Computed properties of WMoRh2 (P4/mmm)

The starting structure is a calculated one from the Alexandria database (agm003192802).

We optimised the atoms and lattice with plane-wave r2SCAN in our DFT code, keeping the symmetry. For comparison we relaxed it with the hybrid HSE06 (our DFT code).

Computing times, on virtual CPUs of a shared AMD EPYC server
Method | k-points | One run
r2SCAN (our DFT code) | 15×15×5 | 28 s on 1 CPU
SCAN (VASP) | 15×15×5 | not given
HSE06 (our DFT code) | 12×12×4 | 31 s on 4 CPUs
RPA@r2SCAN (VASP) | n/a | not given
PBEsol+DMFT (w2dynamics) | 20×20×8 | not given
One run is the wall time to compute the 4-atom cell from scratch, at fixed geometry with those k-points, plus any analysis of its bands, orbitals and charges, which differs between methods. The RPA's time for a cell covers about twenty starts of its program, on the primitive cell and several k-meshes, which count as one run. DMFT's k-points and times are for primitive cells, which can have fewer atoms, and one run covers its bands and all the iterations of its loop.

The plasma energy is the unscreened one, from the bands' slopes on the Fermi surface, which was sampled on a fine grid of its own, and not on the k-mesh. It is not the plasmon's energy, which is shifted by transitions between bands. Among metals that have been measured, Drude fits to optical data mostly come within 10% of such values for simple and noble metals. They are up to about 40% lower for transition metals and their compounds, and lower still for strongly correlated ones. The mean over directions is a root mean square. Spin-orbit coupling can matter with W: in tests on metals with 5d elements, it lowered the plasma energy by 5% typically and 17% at most. The resistivity is only the part that phonons cause in a perfect, ordered crystal, by the Boltzmann equation with harmonic phonons and no thermal expansion. In tests, half of 74 compounds measured 1.1 to 2 times r2SCAN's value, or 1.2 to 2.1 times PBEsol's, in part from their defects. A quarter measured more, carbides often several times as much, and a few about a third less than was computed. Spin-orbit coupling is left out, and can matter with W: in tests with Ta, W, Re, Ir and Pt, leaving it out put the resistivity 4 to 36% low. The mean over directions is the inverse of the mean conductivity, and is near a polycrystal's value. HSE06 tends to make a metal's bands too wide and its moments too large, so a GGA is often nearer to measurement.

The crystal is tetragonal (P4/mmm). Its primitive cell in POSCAR format:
WMoRh2
1.0
2.7313 0 0
0 2.7313 0
0 0 7.8062
Mo Rh W
1 2 1
Direct
0 0 0.5
0.5 0.5 0.2488
0.5 0.5 0.7512
0 0 0

At 0 K, r2SCAN finds no imaginary vibration in a supercell of 200 atoms. The RPA's numerical error is about 5 meV per atom in a crystal with a clear gap and 15 in one without, or at times three times that, so it doesn't resolve smaller differences. In RPA@r2SCAN (VASP), at the r2SCAN geometry, this crystal's formation energy from the elements is −0.163 eV/atom.

Method | Formation energy (eV/atom) | Volume per atom (Å³) | Resistivity from phonons at 300 K (mean over directions), in μΩ cm | Drude plasma energy (mean over directions), in eV
r2SCAN | −0.173 | 14.56 | 7.5 | 7.23
HSE06 | −0.225 | 14.35 | n/a | n/a

It has no band gap in r2SCAN, and the states at the Fermi level are mainly Rh d, W d and Mo d. It has none in HSE06 either. Dynamical mean-field theory (PBEsol+DMFT in w2dynamics; U = 3.2 eV and J = 0.53 eV on Mo d; U = 4.5 eV and J = 0.67 eV on Rh d) describes the paramagnet at 600 K. Such results depend on U and J. The paramagnet is a Fermi liquid. It has a mass enhancement of 1.1 and no large unscreened d moment.